Relaxed structures: Al8C3N4

In Al8C3N4, one N atom in 12 (site 2 of 2) was replaced by H, F or Cl. All runs used one cell of 45 atoms, in which the atoms and the lattice relaxed.

Al8C3N4 (R-3m), relaxed in r2SCAN+D4:
{"group": "R-3m", "cell": {"a": 3.205, "c": 55.221}, "sites": [["Al", "6c", 0, 0, 0.0627], ["Al", "6c", 0, 0, 0.1501], ["Al", "6c", 0, 0, 0.2251], ["Al", "6c", 0, 0, 0.3157], ["C", "3a", 0, 0, 0], ["C", "6c", 0, 0, 0.19], ["N", "6c", 0, 0, 0.0959], ["N", "6c", 0, 0, 0.2826]]}

Al8C3N4 (R-3m), relaxed in HSE12s:
{"group": "R-3m", "cell": {"a": 3.2, "c": 55.124}, "sites": [["Al", "6c", 0, 0, 0.0628], ["Al", "6c", 0, 0, 0.1501], ["Al", "6c", 0, 0, 0.2251], ["Al", "6c", 0, 0, 0.3156], ["C", "3a", 0, 0, 0], ["C", "6c", 0, 0, 0.1901], ["N", "6c", 0, 0, 0.0958], ["N", "6c", 0, 0, 0.2827]]}

H substituting for N (site 2 of 2) in Al8C3N4 (R-3m), 1 in 12, relaxed in r2SCAN (doubtful: the result may have an error that comes from the set-up or the analysis):
45
Lattice="-4.8508 2.7538 -0.0215 0.0405 5.5779 0.0215 -1.7545 -1.013 -18.3811" pbc="T T T"
C -6.453 1.829 -18.323
Al -4.838 2.761 -17.426
Al -1.653 2.781 -17.401
Al -3.228 5.51 -17.401
N -4.866 2.745 -15.583
N -1.639 2.754 -15.568
N -3.245 5.536 -15.568
Al -3.265 1.82 -14.923
Al -4.867 4.594 -14.923
Al -1.612 4.624 -14.914
N -3.266 1.815 -13.088
N -4.872 4.596 -13.088
N -1.623 4.618 -13.076
Al -4.895 2.728 -12.426
Al -1.647 2.753 -12.403
Al -3.249 5.529 -12.403
C -4.91 2.719 -10.482
C -1.662 2.744 -10.457
C -3.265 5.52 -10.457
Al -3.28 1.808 -10.121
Al -4.884 4.587 -10.121
Al -1.638 4.609 -10.097
Al -4.93 2.708 -8.307
Al -1.681 2.735 -8.265
Al -3.282 5.508 -8.265
C -3.304 1.801 -7.903
C -4.903 4.57 -7.903
C -1.651 4.601 -7.87
Al -3.333 1.794 -5.981
Al -4.923 4.548 -5.981
Al -1.662 4.595 -5.937
N -1.691 2.726 -5.293
N -3.295 5.504 -5.293
N -4.951 2.696 -5.197
Al -1.764 2.565 -3.497
Al -3.47 5.522 -3.497
Al -4.846 2.757 -3.334
H -2.57 4.071 -2.961
N -3.254 1.683 -2.787
N -4.98 4.672 -2.787
Al -1.378 4.759 -1.142
Al -3.156 1.857 -0.954
Al -4.78 4.67 -0.954
C -1.514 2.846 -0.025
C -3.103 5.598 -0.025

H substituting for N (site 2 of 2) in Al8C3N4 (R-3m), 1 in 12, relaxed in PBEsol (doubtful: the result may have an error that comes from the set-up or the analysis):
45
Lattice="-4.8581 2.7574 -0.0194 0.0411 5.5859 0.0194 -1.7456 -1.0078 -18.3396" pbc="T T T"
C -6.455 1.835 -18.291
Al -4.834 2.771 -17.394
Al -1.661 2.795 -17.391
Al -3.227 5.507 -17.391
N -4.862 2.755 -15.545
N -1.632 2.763 -15.545
N -3.241 5.548 -15.545
Al -3.257 1.826 -14.906
Al -4.864 4.61 -14.906
Al -1.605 4.636 -14.903
N -3.258 1.823 -13.061
N -4.867 4.61 -13.061
N -1.614 4.631 -13.053
Al -4.891 2.738 -12.414
Al -1.638 2.764 -12.39
Al -3.242 5.543 -12.39
C -4.905 2.73 -10.46
C -1.653 2.755 -10.436
C -3.258 5.534 -10.436
Al -3.273 1.818 -10.107
Al -4.879 4.6 -10.107
Al -1.627 4.623 -10.079
Al -4.922 2.72 -8.281
Al -1.67 2.746 -8.246
Al -3.274 5.524 -8.246
C -3.293 1.809 -7.878
C -4.896 4.587 -7.878
C -1.639 4.616 -7.859
Al -3.322 1.807 -5.947
Al -4.913 4.563 -5.947
Al -1.646 4.612 -5.919
N -1.686 2.753 -5.264
N -3.275 5.507 -5.264
N -4.944 2.708 -5.21
Al -1.747 2.58 -3.456
Al -3.456 5.541 -3.456
Al -4.882 2.743 -3.34
N -3.272 1.704 -2.8
N -4.977 4.658 -2.8
H -2.641 4.037 -2.645
Al -1.461 4.719 -1.226
Al -3.171 1.88 -0.965
Al -4.774 4.657 -0.965
C -1.519 2.845 -0.045
C -3.113 5.606 -0.045

H substituting for N (site 2 of 2) in Al8C3N4 (R-3m), 1 in 12, relaxed in r2SCAN+D4 (doubtful: the result may have an error that comes from the set-up or the analysis):
45
Lattice="-4.8374 2.7473 -0.0213 0.0395 5.563 0.0213 -1.7488 -1.0097 -18.3303" pbc="T T T"
C -6.435 1.825 -18.274
Al -4.823 2.755 -17.378
Al -1.648 2.774 -17.354
Al -3.219 5.496 -17.354
N -4.852 2.739 -15.538
N -1.633 2.747 -15.524
N -3.235 5.522 -15.524
Al -3.254 1.816 -14.882
Al -4.852 4.584 -14.882
Al -1.607 4.612 -14.874
N -3.255 1.811 -13.05
N -4.857 4.585 -13.05
N -1.618 4.606 -13.039
Al -4.88 2.722 -12.393
Al -1.642 2.747 -12.369
Al -3.24 5.515 -12.369
C -4.896 2.714 -10.453
C -1.657 2.737 -10.428
C -3.256 5.506 -10.428
Al -3.271 1.805 -10.093
Al -4.87 4.576 -10.093
Al -1.633 4.597 -10.069
Al -4.915 2.702 -8.285
Al -1.675 2.729 -8.243
Al -3.272 5.495 -8.243
C -3.294 1.797 -7.881
C -4.889 4.559 -7.881
C -1.646 4.59 -7.849
Al -3.323 1.791 -5.963
Al -4.909 4.537 -5.963
Al -1.657 4.584 -5.92
N -1.686 2.72 -5.279
N -3.285 5.49 -5.279
N -4.938 2.689 -5.185
Al -1.759 2.562 -3.486
Al -3.459 5.505 -3.486
Al -4.838 2.747 -3.325
H -2.576 4.053 -2.945
N -3.248 1.678 -2.781
N -4.969 4.658 -2.781
Al -1.381 4.743 -1.14
Al -3.146 1.855 -0.952
Al -4.764 4.658 -0.952
C -1.509 2.839 -0.025
C -3.094 5.584 -0.025

H substituting for N (site 2 of 2) in Al8C3N4 (R-3m), 1 in 12, relaxed in HSE12s (doubtful: the result may have an error that comes from the set-up or the analysis):
45
Lattice="-4.8315 2.7368 -0.0221 0.0456 5.5526 0.0221 -1.7535 -1.0124 -18.2868" pbc="T T T"
C -6.428 1.815 -18.233
Al -4.82 2.744 -17.333
Al -1.646 2.769 -17.315
Al -3.211 5.48 -17.315
N -4.846 2.728 -15.506
N -1.632 2.739 -15.495
N -3.23 5.507 -15.495
Al -3.252 1.808 -14.846
Al -4.846 4.569 -14.846
Al -1.603 4.601 -14.838
N -3.252 1.803 -13.025
N -4.85 4.571 -13.025
N -1.613 4.595 -13.013
Al -4.876 2.711 -12.364
Al -1.639 2.739 -12.339
Al -3.234 5.5 -12.339
C -4.892 2.702 -10.43
C -1.656 2.729 -10.404
C -3.25 5.491 -10.404
Al -3.266 1.798 -10.072
Al -4.862 4.562 -10.072
Al -1.626 4.587 -10.047
Al -4.914 2.689 -8.268
Al -1.676 2.719 -8.226
Al -3.269 5.478 -8.226
C -3.292 1.789 -7.861
C -4.883 4.545 -7.861
C -1.641 4.579 -7.829
Al -3.321 1.783 -5.953
Al -4.902 4.522 -5.953
Al -1.653 4.572 -5.909
N -1.687 2.716 -5.255
N -3.277 5.471 -5.255
N -4.932 2.679 -5.171
Al -1.759 2.537 -3.477
Al -3.469 5.498 -3.477
Al -4.83 2.738 -3.325
N -3.248 1.669 -2.776
H -2.58 4.037 -2.832
N -4.965 4.642 -2.776
Al -1.392 4.722 -1.159
Al -3.143 1.855 -0.958
Al -4.751 4.64 -0.958
C -1.501 2.834 -0.035
C -3.082 5.572 -0.035

H substituting for N (site 2 of 2) in Al8C3N4 (R-3m), 1 in 12, relaxed in HSE06 (doubtful: the result may have an error that comes from the set-up or the analysis):
45
Lattice="-4.8466 2.7447 -0.0223 0.0463 5.5697 0.0223 -1.7598 -1.016 -18.3492" pbc="T T T"
C -6.447 1.821 -18.296
Al -4.834 2.752 -17.394
Al -1.652 2.778 -17.376
Al -3.221 5.494 -17.376
N -4.862 2.736 -15.559
N -1.637 2.747 -15.549
N -3.24 5.524 -15.549
Al -3.262 1.813 -14.897
Al -4.861 4.583 -14.897
Al -1.608 4.615 -14.889
N -3.262 1.808 -13.069
N -4.865 4.585 -13.069
N -1.618 4.609 -13.057
Al -4.892 2.719 -12.404
Al -1.644 2.747 -12.379
Al -3.243 5.517 -12.379
C -4.908 2.71 -10.466
C -1.661 2.737 -10.439
C -3.26 5.507 -10.439
Al -3.276 1.803 -10.107
Al -4.877 4.576 -10.107
Al -1.631 4.601 -10.082
Al -4.93 2.697 -8.295
Al -1.682 2.727 -8.253
Al -3.279 5.494 -8.253
C -3.302 1.794 -7.888
C -4.898 4.558 -7.888
C -1.646 4.592 -7.856
Al -3.332 1.788 -5.974
Al -4.918 4.535 -5.974
Al -1.657 4.586 -5.931
N -1.693 2.725 -5.274
N -3.286 5.486 -5.274
N -4.949 2.686 -5.19
Al -1.765 2.545 -3.488
Al -3.479 5.513 -3.488
Al -4.852 2.742 -3.337
N -3.26 1.673 -2.786
H -2.592 4.046 -2.827
N -4.981 4.655 -2.786
Al -1.4 4.735 -1.17
Al -3.152 1.863 -0.961
Al -4.764 4.653 -0.961
C -1.505 2.844 -0.036
C -3.09 5.589 -0.036

F substituting for N (site 2 of 2) in Al8C3N4 (R-3m), 1 in 12, relaxed in r2SCAN (doubtful: the result may have an error that comes from the set-up or the analysis):
45
Lattice="-4.8957 2.8269 0.0516 -0.0374 5.5878 0.0257 -1.4694 -1.0069 -18.4144" pbc="T T T"
C -4.936 4.705 -18.253
Al -4.851 2.817 -17.372
Al -1.647 2.806 -17.415
Al -3.258 5.574 -17.372
N -1.622 2.791 -15.568
N -4.853 2.798 -15.542
N -3.243 5.586 -15.541
Al -3.222 1.864 -14.902
Al -1.619 4.64 -14.902
Al -4.878 4.671 -14.891
N -3.219 1.857 -13.068
N -1.61 4.641 -13.068
N -4.864 4.663 -13.052
Al -4.84 2.795 -12.381
Al -1.588 2.771 -12.407
Al -3.234 5.576 -12.383
C -1.57 2.761 -10.461
C -4.822 2.784 -10.435
C -3.214 5.565 -10.44
Al -3.201 1.847 -10.102
Al -1.592 4.63 -10.111
Al -4.845 4.653 -10.074
Al -1.55 2.754 -8.272
Al -3.189 5.552 -8.271
Al -4.804 2.769 -8.246
C -3.18 1.827 -7.892
C -4.818 4.645 -7.866
C -1.577 4.621 -7.865
Al -3.156 1.806 -5.973
Al -4.787 4.635 -5.947
Al -1.564 4.613 -5.934
N -1.54 2.723 -5.304
N -4.773 2.777 -5.278
N -3.168 5.54 -5.127
Al -1.499 2.517 -3.518
Al -4.575 2.844 -3.492
Al -3.287 5.608 -3.253
F -0.754 4.145 -2.997
N -3.121 1.941 -2.741
N -4.887 4.537 -2.716
Al -1.924 4.82 -1.041
Al -0.107 1.877 -0.922
Al -3.325 1.957 -0.896
C -1.751 2.879 0.028
C -0.156 5.642 0.028

F substituting for N (site 2 of 2) in Al8C3N4 (R-3m), 1 in 12, relaxed in PBEsol (doubtful: the result may have an error that comes from the set-up or the analysis):
45
Lattice="-4.897 2.8278 0.0498 -0.0346 5.5946 0.025 -1.4765 -1.0064 -18.4329" pbc="T T T"
C -1.625 4.64 -18.405
C -4.936 4.707 -18.275
Al -4.85 2.819 -17.391
Al -1.65 2.81 -17.429
Al -3.257 5.577 -17.391
N -4.858 2.801 -15.551
N -1.625 2.795 -15.575
N -3.246 5.593 -15.55
Al -3.228 1.867 -14.921
Al -1.622 4.648 -14.921
Al -4.883 4.676 -14.912
N -3.225 1.859 -13.076
N -1.613 4.649 -13.076
N -4.87 4.669 -13.063
Al -4.845 2.799 -12.401
Al -1.592 2.775 -12.426
Al -3.238 5.583 -12.403
C -1.575 2.766 -10.472
C -3.219 5.573 -10.453
C -4.828 2.788 -10.447
Al -3.206 1.85 -10.119
Al -1.595 4.636 -10.127
Al -4.85 4.658 -10.091
Al -4.812 2.773 -8.256
Al -1.556 2.759 -8.28
Al -3.194 5.56 -8.282
C -3.187 1.83 -7.904
C -1.581 4.628 -7.877
C -4.824 4.65 -7.879
Al -3.164 1.807 -5.977
Al -4.792 4.642 -5.952
Al -1.57 4.622 -5.938
N -1.545 2.729 -5.314
N -4.781 2.779 -5.289
N -3.173 5.547 -5.145
Al -1.503 2.517 -3.519
Al -4.577 2.849 -3.494
Al -3.281 5.61 -3.263
F -0.757 4.152 -2.984
N -3.123 1.932 -2.748
N -4.879 4.544 -2.723
Al -1.907 4.818 -1.049
Al -0.103 1.883 -0.92
Al -3.326 1.954 -0.895
C -1.746 2.879 0.028

F substituting for N (site 2 of 2) in Al8C3N4 (R-3m), 1 in 12, relaxed in r2SCAN+D4 (doubtful: the result may have an error that comes from the set-up or the analysis):
45
Lattice="-4.8829 2.8196 0.0513 -0.0375 5.573 0.0257 -1.4661 -1.0043 -18.3626" pbc="T T T"
C -4.923 4.692 -18.202
Al -1.644 2.798 -17.366
Al -4.837 2.81 -17.326
Al -3.25 5.559 -17.325
N -4.841 2.791 -15.498
N -1.618 2.784 -15.524
N -3.235 5.571 -15.497
Al -3.215 1.859 -14.861
Al -1.615 4.628 -14.861
Al -4.866 4.659 -14.85
N -3.212 1.852 -13.03
N -1.607 4.629 -13.03
N -4.853 4.651 -13.015
Al -1.584 2.764 -12.373
Al -4.827 2.788 -12.347
Al -3.226 5.561 -12.35
C -4.81 2.777 -10.406
C -1.567 2.754 -10.431
C -3.207 5.551 -10.411
Al -3.193 1.842 -10.074
Al -1.589 4.617 -10.082
Al -4.833 4.64 -10.046
Al -1.547 2.746 -8.249
Al -4.792 2.762 -8.223
Al -3.182 5.537 -8.249
C -3.173 1.823 -7.87
C -4.806 4.632 -7.844
C -1.574 4.609 -7.844
Al -3.149 1.8 -5.955
Al -4.775 4.623 -5.929
Al -1.562 4.602 -5.917
N -1.536 2.717 -5.29
N -4.762 2.768 -5.264
N -3.16 5.524 -5.113
Al -1.496 2.511 -3.507
Al -4.564 2.836 -3.481
Al -3.276 5.591 -3.243
F -0.752 4.134 -2.978
N -3.113 1.936 -2.734
N -4.874 4.524 -2.709
Al -1.916 4.807 -1.042
Al -0.106 1.874 -0.919
Al -3.317 1.952 -0.894
C -1.746 2.872 0.026
C -0.156 5.626 0.026

F substituting for N (site 2 of 2) in Al8C3N4 (R-3m), 1 in 12, relaxed in HSE12s (doubtful: the result may have an error that comes from the set-up or the analysis):
45
Lattice="-4.8775 2.8164 0.0518 -0.0406 5.5613 0.0261 -1.4621 -1.0027 -18.3372" pbc="T T T"
C -4.918 4.684 -18.177
Al -4.834 2.806 -17.294
Al -1.64 2.791 -17.334
Al -3.249 5.551 -17.293
N -4.833 2.786 -15.477
N -1.616 2.777 -15.503
N -3.232 5.559 -15.476
Al -3.209 1.856 -14.835
Al -1.614 4.618 -14.835
Al -4.86 4.65 -14.824
N -3.207 1.849 -13.014
N -4.847 4.643 -12.998
N -1.606 4.619 -13.014
Al -1.582 2.758 -12.352
Al -4.821 2.784 -12.326
Al -3.223 5.551 -12.329
C -1.565 2.748 -10.417
C -4.803 2.773 -10.391
C -3.204 5.54 -10.396
Al -3.19 1.84 -10.06
Al -1.589 4.608 -10.068
Al -4.829 4.633 -10.031
Al -1.543 2.739 -8.238
Al -4.784 2.757 -8.212
Al -3.177 5.525 -8.238
C -3.168 1.82 -7.858
C -4.8 4.624 -7.832
C -1.573 4.599 -7.832
Al -3.144 1.799 -5.95
Al -4.77 4.614 -5.924
Al -1.56 4.591 -5.912
N -1.535 2.71 -5.279
N -4.755 2.765 -5.253
N -3.158 5.514 -5.101
Al -1.493 2.507 -3.506
Al -4.559 2.83 -3.48
Al -3.284 5.587 -3.247
F -0.754 4.126 -2.98
N -3.11 1.933 -2.73
N -4.869 4.518 -2.703
Al -1.914 4.797 -1.041
Al -3.314 1.95 -0.897
Al -0.108 1.871 -0.923
C -1.747 2.867 0.027
C -0.159 5.617 0.028

F substituting for N (site 2 of 2) in Al8C3N4 (R-3m), 1 in 12, relaxed in HSE06 (doubtful: the result may have an error that comes from the set-up or the analysis):
45
Lattice="-4.8928 2.8253 0.0517 -0.0406 5.5792 0.0259 -1.4672 -1.005 -18.4016" pbc="T T T"
C -4.934 4.7 -18.242
Al -4.849 2.816 -17.356
Al -1.647 2.802 -17.396
Al -3.26 5.567 -17.356
N -1.621 2.787 -15.557
N -4.848 2.795 -15.532
N -3.242 5.577 -15.531
Al -3.22 1.862 -14.887
Al -1.619 4.633 -14.887
Al -4.875 4.666 -14.876
N -3.217 1.855 -13.059
N -1.611 4.635 -13.059
N -4.863 4.658 -13.043
Al -4.836 2.793 -12.368
Al -1.587 2.767 -12.393
Al -3.234 5.569 -12.37
C -1.57 2.758 -10.453
C -4.819 2.782 -10.427
C -3.214 5.558 -10.433
Al -3.201 1.847 -10.097
Al -4.845 4.649 -10.068
Al -1.595 4.624 -10.106
Al -1.548 2.749 -8.267
Al -3.187 5.543 -8.267
Al -4.799 2.766 -8.242
C -3.178 1.826 -7.887
C -4.816 4.64 -7.861
C -1.578 4.614 -7.86
Al -3.154 1.805 -5.974
Al -4.785 4.63 -5.948
Al -1.565 4.607 -5.935
N -1.54 2.72 -5.299
N -4.771 2.774 -5.273
N -3.167 5.532 -5.121
Al -1.499 2.512 -3.519
Al -4.57 2.843 -3.493
Al -3.292 5.604 -3.258
F -0.759 4.141 -2.978
N -3.12 1.939 -2.738
N -4.884 4.533 -2.712
Al -1.918 4.811 -1.05
Al -0.109 1.878 -0.925
Al -3.326 1.955 -0.899
C -1.753 2.875 0.027
C -0.16 5.635 0.027

Cl substituting for N (site 2 of 2) in Al8C3N4 (R-3m), 1 in 12, relaxed in r2SCAN:
45
Lattice="-4.8691 2.8119 0.0006 -0.0006 5.6227 -0.0006 -1.6195 -0.935 -18.7074" pbc="T T T"
C -6.48 1.882 -18.621
C -3.241 1.858 -18.622
C -4.881 4.699 -18.622
Al -4.917 2.784 -17.606
Al -1.574 2.785 -17.608
Al -3.245 5.679 -17.608
N -4.875 2.809 -15.766
N -1.616 2.808 -15.767
N -3.245 5.631 -15.767
Al -3.245 1.878 -15.123
Al -4.865 4.685 -15.123
Al -1.626 4.684 -15.122
N -3.245 1.877 -13.283
N -4.867 4.686 -13.283
N -1.624 4.686 -13.281
Al -4.866 2.814 -12.619
Al -1.622 2.81 -12.619
Al -3.247 5.625 -12.619
C -4.868 2.812 -10.672
C -1.621 2.813 -10.673
C -3.244 5.624 -10.673
Al -1.622 4.687 -10.385
Al -3.244 1.876 -10.35
Al -4.868 4.687 -10.35
Al -4.878 2.807 -8.521
Al -1.621 2.825 -8.521
Al -3.234 5.618 -8.521
C -3.244 1.876 -8.128
C -4.867 4.687 -8.128
C -1.621 4.687 -8.061
Al -3.244 1.876 -6.247
Al -4.867 4.687 -6.247
Al -1.621 4.687 -6.162
N -4.842 2.828 -5.435
N -1.621 2.785 -5.436
N -3.268 5.638 -5.436
Al -1.621 2.383 -3.683
Al -4.494 3.029 -3.682
Al -3.616 5.84 -3.683
N -3.243 1.876 -2.861
N -4.867 4.688 -2.861
Cl -1.619 4.689 -2.833
Al -3.246 1.882 -0.899
Al -4.863 4.682 -0.899
Al -1.631 4.682 -0.571

Cl substituting for N (site 2 of 2) in Al8C3N4 (R-3m), 1 in 12, relaxed in PBEsol:
45
Lattice="-4.8713 2.8129 0.0004 -0.0004 5.6251 -0.0004 -1.6214 -0.9361 -18.7561" pbc="T T T"
C -1.613 -0.931 -18.662
C -3.245 1.864 -18.662
C -4.88 4.696 -18.662
Al -4.922 2.784 -17.641
Al -1.571 2.784 -17.642
Al -3.246 5.685 -17.642
N -4.876 2.81 -15.792
N -1.618 2.81 -15.793
N -3.247 5.631 -15.793
Al -3.247 1.879 -15.157
Al -4.868 4.687 -15.157
Al -1.627 4.686 -15.156
N -3.247 1.877 -13.309
N -4.869 4.688 -13.309
N -1.625 4.687 -13.307
Al -4.868 2.815 -12.653
Al -1.623 2.81 -12.653
Al -3.249 5.627 -12.653
C -4.871 2.813 -10.7
C -1.623 2.814 -10.7
C -3.246 5.626 -10.7
Al -3.247 1.876 -10.378
Al -4.87 4.688 -10.378
Al -1.623 4.688 -10.417
Al -4.882 2.807 -8.543
Al -1.622 2.827 -8.544
Al -3.235 5.62 -8.544
C -3.246 1.876 -8.157
C -4.87 4.689 -8.157
C -1.623 4.688 -8.082
Al -3.246 1.876 -6.265
Al -4.87 4.689 -6.265
Al -1.622 4.689 -6.172
N -4.845 2.828 -5.464
N -1.622 2.785 -5.464
N -3.271 5.64 -5.464
Al -1.622 2.374 -3.701
Al -4.488 3.034 -3.701
Al -3.626 5.846 -3.701
N -3.245 1.876 -2.866
N -4.869 4.689 -2.866
Cl -1.621 4.69 -2.857
Al -3.248 1.877 -0.912
Al -4.87 4.687 -0.912
Al -1.627 4.686 -0.593

Cl substituting for N (site 2 of 2) in Al8C3N4 (R-3m), 1 in 12, relaxed in r2SCAN+D4:
45
Lattice="-4.8547 2.8043 0.0013 -0.0013 5.6064 -0.0013 -1.6105 -0.9298 -18.6579" pbc="T T T"
C -3.225 1.852 -18.571
C -4.864 4.692 -18.571
C -1.609 4.678 -18.572
Al -4.9 2.778 -17.558
Al -1.569 2.78 -17.563
Al -3.234 5.662 -17.563
N -4.859 2.802 -15.722
N -1.611 2.802 -15.724
N -3.235 5.615 -15.724
Al -3.233 1.874 -15.083
Al -4.85 4.674 -15.083
Al -1.621 4.671 -15.083
N -3.234 1.873 -13.246
N -4.851 4.674 -13.246
N -1.618 4.673 -13.246
Al -4.85 2.807 -12.586
Al -1.615 2.803 -12.587
Al -3.236 5.61 -12.587
C -4.852 2.806 -10.644
C -1.615 2.807 -10.645
C -3.233 5.609 -10.645
Al -1.615 4.674 -10.359
Al -3.233 1.872 -10.322
Al -4.851 4.675 -10.322
Al -4.86 2.801 -8.499
Al -1.614 2.819 -8.5
Al -3.222 5.604 -8.5
C -3.232 1.872 -8.107
C -4.85 4.676 -8.107
C -1.614 4.675 -8.04
Al -3.231 1.873 -6.229
Al -4.849 4.676 -6.229
Al -1.613 4.676 -6.145
N -4.825 2.822 -5.421
N -1.613 2.78 -5.423
N -3.255 5.623 -5.423
Al -1.613 2.38 -3.673
Al -4.478 3.022 -3.67
Al -3.601 5.824 -3.673
N -3.229 1.872 -2.852
N -4.85 4.678 -2.852
Cl -1.608 4.679 -2.829
Al -3.237 1.887 -0.896
Al -4.84 4.664 -0.896
Al -1.635 4.663 -0.575

Cl substituting for N (site 2 of 2) in Al8C3N4 (R-3m), 1 in 12, relaxed in HSE12s:
45
Lattice="-4.846 2.7988 0.0008 -0.0008 5.5962 -0.0008 -1.6106 -0.9299 -18.6272" pbc="T T T"
C -3.225 1.853 -18.54
C -4.855 4.676 -18.54
C -1.605 4.67 -18.541
Al -4.895 2.77 -17.524
Al -1.564 2.771 -17.527
Al -3.229 5.655 -17.527
N -4.851 2.796 -15.695
N -1.609 2.796 -15.696
N -3.23 5.604 -15.696
Al -3.229 1.87 -15.056
Al -4.842 4.664 -15.056
Al -1.618 4.662 -15.055
N -3.229 1.868 -13.227
N -4.843 4.664 -13.227
N -1.616 4.664 -13.225
Al -4.842 2.801 -12.568
Al -1.614 2.797 -12.568
Al -3.232 5.599 -12.568
C -4.845 2.8 -10.628
C -1.613 2.8 -10.629
C -3.228 5.598 -10.629
Al -3.229 1.867 -10.306
Al -4.844 4.665 -10.306
Al -1.614 4.665 -10.345
Al -4.854 2.794 -8.485
Al -1.613 2.813 -8.486
Al -3.217 5.592 -8.486
C -3.228 1.867 -8.093
C -4.843 4.666 -8.093
C -1.613 4.665 -8.022
Al -3.227 1.868 -6.219
Al -4.843 4.666 -6.219
Al -1.612 4.666 -6.132
N -4.817 2.816 -5.407
N -1.612 2.772 -5.408
N -3.253 5.613 -5.408
Al -1.612 2.367 -3.669
Al -4.466 3.018 -3.667
Al -3.603 5.816 -3.669
N -3.226 1.868 -2.853
N -4.842 4.667 -2.853
Cl -1.609 4.667 -2.828
Al -3.231 1.874 -0.9
Al -4.84 4.66 -0.9
Al -1.624 4.659 -0.577

Cl substituting for N (site 2 of 2) in Al8C3N4 (R-3m), 1 in 12, relaxed in HSE06:
45
Lattice="-4.862 2.8083 0.0011 -0.0011 5.6147 -0.0011 -1.6142 -0.932 -18.6958" pbc="T T T"
C -3.233 1.858 -18.609
C -4.871 4.694 -18.609
C -1.611 4.685 -18.61
Al -4.91 2.78 -17.587
Al -1.569 2.781 -17.591
Al -3.239 5.673 -17.591
N -4.867 2.806 -15.752
N -1.613 2.805 -15.753
N -3.24 5.623 -15.753
Al -3.239 1.876 -15.111
Al -4.858 4.68 -15.111
Al -1.623 4.678 -15.11
N -3.239 1.875 -13.274
N -4.859 4.68 -13.274
N -1.621 4.68 -13.273
Al -4.857 2.811 -12.611
Al -1.618 2.806 -12.612
Al -3.242 5.618 -12.612
C -4.86 2.81 -10.666
C -1.618 2.81 -10.667
C -3.238 5.617 -10.667
Al -1.618 4.681 -10.383
Al -3.238 1.874 -10.344
Al -4.859 4.682 -10.344
Al -4.869 2.804 -8.516
Al -1.617 2.823 -8.517
Al -3.227 5.611 -8.517
C -3.238 1.874 -8.123
C -4.858 4.682 -8.123
C -1.618 4.681 -8.053
Al -3.237 1.875 -6.244
Al -4.858 4.682 -6.244
Al -1.617 4.682 -6.157
N -4.832 2.826 -5.43
N -1.617 2.783 -5.431
N -3.262 5.632 -5.431
Al -1.616 2.373 -3.684
Al -4.478 3.03 -3.682
Al -3.616 5.837 -3.684
N -3.235 1.874 -2.86
N -4.857 4.684 -2.86
Cl -1.612 4.684 -2.84
Al -3.242 1.884 -0.903
Al -4.852 4.674 -0.903
Al -1.633 4.673 -0.58
